Computed properties of AgGaSTe (P3m1)

This crystal was built from AgGaSeTe (P3m1; itself made from CrTe by substitution) by replacing Se by S.

The geometry is from PBEsol (GPAW, 500 eV cutoff) under symmetry constraints. Values from the machine-learned potential PET-OMat-S follow a separate relaxation.

Computing times, on virtual CPUs of a shared server
Method | k-points | One run
PBEsol (GPAW) | 11×11×6 | 59 s on 2 CPUs
PET-OMat-S | n/a | under 1 s on 1 CPU
One run is the wall time to compute the 4-atom cell from scratch, at fixed geometry with those k-points, plus any analysis of its bands, orbitals and charges, which differs between methods.

A machine-learned potential finds that this structure, once disturbed, distorts and gains at least 101 meV per atom. The density of states is a broadened average over interpolated bands, and can be 20% or more from the value at the Fermi level itself. The formation energy's elemental references include the S8 molecule. The k-mesh alone can make changes of about 3% in the density of states, so its trend here is hardly resolved.

The crystal is trigonal (P3m1). Its primitive cell in POSCAR format:
AgGaSTe
1.0
0 3.2134 1.8552
0 -3.2134 1.8552
6.9117 0 0
Ga S Ag Te
1 1 1 1
Direct
0 0 0.0334
0.6667 0.3333 0.2309
0 0 0.4793
0.3333 0.6667 0.7564

At 0 K, PET-OMat-S finds it unstable against strain.

Property | Method and value
Formation energy (eV/atom) | PBEsol gives −0.169, PET-OMat-S gives −0.136
Volume per atom (Å³) | PBEsol gives 20.60, PET-OMat-S gives 21.98
Density of states within 0.4 eV of E_F (states/eV per atom) | PBEsol gives 0.37

It has no band gap in PBEsol.